Relaxed structures: Ge3S5Se

Biaxial strain was applied to Ge3S5Se in the (001) plane. Positive strain is tensile. Indices refer to the conventional cell of the ordered crystal (Cm). The atoms and the rest of the lattice relaxed, so that the only stress is the imposed one.

Ge3S5Se (Cm), relaxed in SCAN+rVV10 (VASP):
{"group": "Cm", "cell": {"a": 13.365, "b": 3.448, "c": 8.437, "beta": 108.48}, "sites": [["Ge", "2a", 0.0003, 0, 0.9956], ["Ge", "2a", 0.1678, 0.5, 0.3352], ["Ge", "2a", 0.3345, 0, 0.6669], ["S", "2a", 0.133, 0.5, 0.0337], ["S", "2a", 0.2037, 0.5, 0.6346], ["S", "2a", 0.2993, 0, 0.3666], ["S", "2a", 0.3673, 0, 0.9611], ["S", "2a", 0.4675, 0.5, 0.6993], ["Se", "2a", 0.0265, 0, 0.307]]}

Ge3S5Se (Cm), relaxed in optB88-vdW (CP2K):
{"group": "Cm", "cell": {"a": 13.229, "b": 3.519, "c": 8.446, "beta": 106.6}, "sites": [["Ge", "2a", 0, 0, 0.0038], ["Ge", "2a", 0.1652, 0.5, 0.3332], ["Ge", "2a", 0.3321, 0, 0.6652], ["S", "2a", 0.0292, 0, 0.3026], ["S", "2a", 0.1359, 0.5, 0.037], ["S", "2a", 0.1981, 0.5, 0.6369], ["S", "2a", 0.2986, 0, 0.363], ["S", "2a", 0.3642, 0, 0.9688], ["Se", "2a", 0.4767, 0.5, 0.6894]]}

Ge3S5Se (Cm), +1% biaxial strain in the (001) plane, relaxed in r2SCAN+rVV10 (our DFT code):
{"group": "Cm", "cell": {"a": 13.456, "b": 3.48, "c": 8.375, "beta": 108.65}, "sites": [["Ge", "2a", 0.1678, 0.5, 0.335], ["Ge", "2a", 0.3348, 0, 0.6659], ["Ge", "2a", 0.4997, 0.5, 0.9965], ["S", "2a", 0.1317, 0.5, 0.0334], ["S", "2a", 0.2051, 0.5, 0.6349], ["S", "2a", 0.2982, 0, 0.3651], ["S", "2a", 0.3682, 0, 0.9617], ["S", "2a", 0.4666, 0.5, 0.6989], ["Se", "2a", 0.028, 0, 0.3087]]}

Ge3S5Se (Cm), +1% biaxial strain in the (001) plane, relaxed in rVV10 (our DFT code):
{"group": "Cm", "cell": {"a": 13.347, "b": 3.563, "c": 8.371, "beta": 106.42}, "sites": [["Ge", "2a", 0.0002, 0, 0.0039], ["Ge", "2a", 0.1652, 0.5, 0.3338], ["Ge", "2a", 0.3322, 0, 0.6652], ["S", "2a", 0.0299, 0, 0.3041], ["S", "2a", 0.135, 0.5, 0.0356], ["S", "2a", 0.199, 0.5, 0.6388], ["S", "2a", 0.2974, 0, 0.3615], ["S", "2a", 0.3653, 0, 0.9703], ["Se", "2a", 0.4758, 0.5, 0.687]]}

Ge3S5Se (Cm), +1% biaxial strain in the (001) plane, relaxed in SCAN+rVV10 (VASP):
{"group": "Cm", "cell": {"a": 13.488, "b": 3.482, "c": 8.367, "beta": 108.55}, "sites": [["Ge", "2a", 0.0004, 0, 0.9955], ["Ge", "2a", 0.1679, 0.5, 0.336], ["Ge", "2a", 0.3346, 0, 0.6669], ["S", "2a", 0.1319, 0.5, 0.0324], ["S", "2a", 0.205, 0.5, 0.6362], ["S", "2a", 0.2977, 0, 0.3649], ["S", "2a", 0.3687, 0, 0.9623], ["S", "2a", 0.466, 0.5, 0.6973], ["Se", "2a", 0.0279, 0, 0.3085]]}

Ge3S5Se (Cm), +2% biaxial strain in the (001) plane, relaxed in r2SCAN+rVV10 (our DFT code):
{"group": "Cm", "cell": {"a": 13.589, "b": 3.515, "c": 8.326, "beta": 108.85}, "sites": [["Ge", "2a", 0.1677, 0.5, 0.335], ["Ge", "2a", 0.3347, 0, 0.6656], ["Ge", "2a", 0.4997, 0.5, 0.9964], ["S", "2a", 0.1304, 0.5, 0.0325], ["S", "2a", 0.2064, 0.5, 0.6359], ["S", "2a", 0.2969, 0, 0.3642], ["S", "2a", 0.3695, 0, 0.9626], ["S", "2a", 0.4653, 0.5, 0.6979], ["Se", "2a", 0.0294, 0, 0.3099]]}

Ge3S5Se (Cm), +2% biaxial strain in the (001) plane, relaxed in rVV10 (our DFT code):
{"group": "Cm", "cell": {"a": 13.479, "b": 3.598, "c": 8.299, "beta": 106.51}, "sites": [["Ge", "2a", 0.0003, 0, 0.0039], ["Ge", "2a", 0.1652, 0.5, 0.3343], ["Ge", "2a", 0.3324, 0, 0.6651], ["S", "2a", 0.0311, 0, 0.3053], ["S", "2a", 0.1338, 0.5, 0.0344], ["S", "2a", 0.2003, 0.5, 0.64], ["S", "2a", 0.2961, 0, 0.3602], ["S", "2a", 0.3664, 0, 0.9712], ["Se", "2a", 0.4746, 0.5, 0.6854]]}

Ge3S5Se (Cm), +2% biaxial strain in the (001) plane, relaxed in SCAN+rVV10 (VASP):
{"group": "Cm", "cell": {"a": 13.621, "b": 3.517, "c": 8.32, "beta": 108.78}, "sites": [["Ge", "2a", 0.0004, 0, 0.9951], ["Ge", "2a", 0.1678, 0.5, 0.3359], ["Ge", "2a", 0.3343, 0, 0.6667], ["S", "2a", 0.131, 0.5, 0.0321], ["S", "2a", 0.206, 0.5, 0.637], ["S", "2a", 0.2966, 0, 0.3645], ["S", "2a", 0.37, 0, 0.9631], ["S", "2a", 0.4646, 0.5, 0.6964], ["Se", "2a", 0.0293, 0, 0.3092]]}

Ge3S5Se (Cm), +3% biaxial strain in the (001) plane, relaxed in r2SCAN+rVV10 (our DFT code):
{"group": "Cm", "cell": {"a": 13.721, "b": 3.549, "c": 8.278, "beta": 109.06}, "sites": [["Ge", "2a", 0.1676, 0.5, 0.335], ["Ge", "2a", 0.3347, 0, 0.6654], ["Ge", "2a", 0.4997, 0.5, 0.9963], ["S", "2a", 0.1292, 0.5, 0.0317], ["S", "2a", 0.2077, 0.5, 0.6369], ["S", "2a", 0.2956, 0, 0.3632], ["S", "2a", 0.3708, 0, 0.9636], ["S", "2a", 0.464, 0.5, 0.6969], ["Se", "2a", 0.0308, 0, 0.3111]]}

Ge3S5Se (Cm), +3% biaxial strain in the (001) plane, relaxed in rVV10 (our DFT code):
{"group": "Cm", "cell": {"a": 13.611, "b": 3.634, "c": 8.228, "beta": 106.61}, "sites": [["Ge", "2a", 0.0003, 0, 0.004], ["Ge", "2a", 0.1653, 0.5, 0.3347], ["Ge", "2a", 0.3325, 0, 0.6651], ["S", "2a", 0.0322, 0, 0.3067], ["S", "2a", 0.1326, 0.5, 0.0334], ["S", "2a", 0.2015, 0.5, 0.6413], ["S", "2a", 0.2948, 0, 0.3589], ["S", "2a", 0.3675, 0, 0.9722], ["Se", "2a", 0.4733, 0.5, 0.6839]]}

Ge3S5Se (Cm), +3% biaxial strain in the (001) plane, relaxed in SCAN+rVV10 (VASP):
{"group": "Cm", "cell": {"a": 13.754, "b": 3.551, "c": 8.253, "beta": 108.93}, "sites": [["Ge", "2a", 0.0003, 0, 0.9952], ["Ge", "2a", 0.1674, 0.5, 0.3358], ["Ge", "2a", 0.3343, 0, 0.6661], ["S", "2a", 0.1297, 0.5, 0.0312], ["S", "2a", 0.2076, 0.5, 0.6382], ["S", "2a", 0.2952, 0, 0.3632], ["S", "2a", 0.3712, 0, 0.964], ["S", "2a", 0.4637, 0.5, 0.6955], ["Se", "2a", 0.0305, 0, 0.3108]]}

Ge3S5Se (Cm), +3% biaxial strain in the (001) plane, relaxed in optB88-vdW (CP2K):
{"group": "Cm", "cell": {"a": 13.623, "b": 3.624, "c": 8.26, "beta": 107.03}, "sites": [["Ge", "2a", 0.0002, 0, 0.004], ["Ge", "2a", 0.1653, 0.5, 0.3345], ["Ge", "2a", 0.3325, 0, 0.6651], ["S", "2a", 0.0326, 0, 0.3058], ["S", "2a", 0.1323, 0.5, 0.0342], ["S", "2a", 0.2017, 0.5, 0.6401], ["S", "2a", 0.2947, 0, 0.3599], ["S", "2a", 0.3677, 0, 0.9713], ["Se", "2a", 0.4729, 0.5, 0.6852]]}

Ge3S5Se (Cm), +3% biaxial strain in the (001) plane, other dimensions held, relaxed in r2SCAN+rVV10 (our DFT code):
{"group": "Cm", "cell": {"a": 13.729, "b": 3.549, "c": 8.447, "beta": 108.93}, "sites": [["Ge", "2a", 0.1677, 0.5, 0.3353], ["Ge", "2a", 0.3347, 0, 0.6657], ["Ge", "2a", 0.4997, 0.5, 0.9962], ["S", "2a", 0.1294, 0.5, 0.0347], ["S", "2a", 0.2074, 0.5, 0.6339], ["S", "2a", 0.2959, 0, 0.3664], ["S", "2a", 0.3705, 0, 0.9604], ["S", "2a", 0.4644, 0.5, 0.6998], ["Se", "2a", 0.0303, 0, 0.3077]]}

Ge3S5Se (Cm), +3% biaxial strain in the (001) plane, other dimensions held, relaxed in rVV10 (our DFT code):
{"group": "Cm", "cell": {"a": 13.617, "b": 3.634, "c": 8.463, "beta": 106.81}, "sites": [["Ge", "2a", 0.0002, 0, 0.0044], ["Ge", "2a", 0.1652, 0.5, 0.3341], ["Ge", "2a", 0.3325, 0, 0.6646], ["S", "2a", 0.0319, 0, 0.3028], ["S", "2a", 0.1329, 0.5, 0.0376], ["S", "2a", 0.2011, 0.5, 0.6369], ["S", "2a", 0.2953, 0, 0.3629], ["S", "2a", 0.3672, 0, 0.9682], ["Se", "2a", 0.4738, 0.5, 0.6885]]}

Ge3S5Se (Cm), +3% biaxial strain in the (001) plane, other dimensions held, relaxed in SCAN+rVV10 (VASP):
{"group": "Cm", "cell": {"a": 13.762, "b": 3.551, "c": 8.458, "beta": 108.94}, "sites": [["Ge", "2a", 0.0002, 0, 0.9951], ["Ge", "2a", 0.1675, 0.5, 0.3354], ["Ge", "2a", 0.3343, 0, 0.6666], ["S", "2a", 0.13, 0.5, 0.0348], ["S", "2a", 0.2072, 0.5, 0.6345], ["S", "2a", 0.2957, 0, 0.367], ["S", "2a", 0.3709, 0, 0.9606], ["S", "2a", 0.4641, 0.5, 0.6991], ["Se", "2a", 0.0301, 0, 0.3069]]}
